Relaxed structures: Mn3O4

In Mn3O4, one Mn atom in 12 (site 1 of 2) was replaced by V, Cr or Fe. All runs used one cell of 28 atoms, in which the atoms and the lattice relaxed.

Cr substituting for Mn (site 1 of 2) in Mn3O4 (I41/amd), 1 in 12, spin-polarized, relaxed in PBEsol (VASP):
{"group": "P-4m2", "cell": {"a": 5.64, "c": 9.405}, "sites": [["Cr", "1a", 0, 0, 0], ["Mn", "1c", 0.5, 0.5, 0.5], ["Mn", "2g", 0, 0.5, 0.2495], ["Mn", "4j", 0, 0.2502, 0.6243], ["Mn", "4k", 0.2495, 0.5, 0.8754], ["O", "4j", 0, 0.2286, 0.3808], ["O", "4j", 0, 0.266, 0.8751], ["O", "4k", 0.2286, 0.5, 0.6323], ["O", "4k", 0.272, 0.5, 0.1187]]}

Fe substituting for Mn (site 1 of 2) in Mn3O4 (I41/amd), 1 in 12, spin-polarized, relaxed in PBEsol (VASP):
{"group": "P-4m2", "cell": {"a": 5.677, "c": 9.247}, "sites": [["Fe", "1a", 0, 0, 0], ["Mn", "1c", 0.5, 0.5, 0.5], ["Mn", "2g", 0, 0.5, 0.2486], ["Mn", "4j", 0, 0.2495, 0.6258], ["Mn", "4k", 0.2487, 0.5, 0.8773], ["O", "4j", 0, 0.2274, 0.3808], ["O", "4j", 0, 0.2669, 0.8733], ["O", "4k", 0.2268, 0.5, 0.6329], ["O", "4k", 0.2712, 0.5, 0.1174]]}
